Crystal record: Ag2Sb2Se5S (Cm)

Ag2Sb2Se5S was derived from AgSbSe3 (C2/m) by replacing 16.7% of the Se by S in an ordered pattern.

Structure relaxed by r2SCAN in the program VASP. Also run on that structure: the hybrid HSE06 (VASP). Relaxed separately: PBEsol (VASP) and the machine-learned potential PET-OMat-S.

Computing times, on virtual CPUs of a shared Intel Xeon server
Method | k-points | One run
r2SCAN (VASP) | 8×8×3 | 3.3 min on 4 CPUs
PBEsol (VASP) | 8×8×3 | 4.7 min on 1 CPU
r2SCAN+D3(BJ) (VASP) | 8×8×3 | 5.8 min on 2 CPUs
HSE06 (VASP) | 8×8×4 | 59 min on 16 CPUs
PET-OMat-S | n/a | under 1 s on 1 CPU
One run is the wall time to compute the 10-atom cell from scratch, at fixed geometry with those k-points, plus any analysis of its bands, orbitals and charges, which differs between methods. HSE06 (VASP) takes its exact exchange from every second k-point along each axis.

The formation energy's elemental references include the S8 molecule. HSE06 tends to make a metal's bands too wide and its moments too large, so a GGA is often nearer to measurement. The density of states is a broadened average over interpolated bands, and can be 20% or more from the value at the Fermi level itself. The k-mesh alone can make changes of about 3% in the density of states, so its trend here is hardly resolved.

The crystal is monoclinic (Cm). Its primitive cell in POSCAR format:
Ag2Sb2Se5S
1.0
0 -3.929 0
-7.4681 1.9645 -0.0019
3.6087 0 -9.295
S Se Ag Sb
1 5 2 2
Direct
0.8575 0.715 0.0394
0.1297 0.2594 0.9572
0.7338 0.4677 0.324
0.2715 0.543 0.6788
0.5104 0.0209 0.3868
0.4904 0.9808 0.6063
0.8696 0.7392 0.6013
0.135 0.27 0.4045
0.7027 0.4054 0.8245
0.2993 0.5986 0.1773

Method | Formation energy (eV/atom) | Volume per atom (Å³) | Bulk modulus (GPa) | Density of states within 0.4 eV of E_F (states/eV per atom)
r2SCAN | −0.147 | 27.28 | n/a | 0.41
HSE06 | n/a | n/a | n/a | 0.35
PBEsol | −0.112 | 26.26 | n/a | 0.42
PET-OMat-S | −0.127 | 27.96 | 29 | n/a

It has no band gap in r2SCAN. It has none in HSE06 either.

At 0 K, PET-OMat-S finds no imaginary vibration in a supercell of 80 atoms.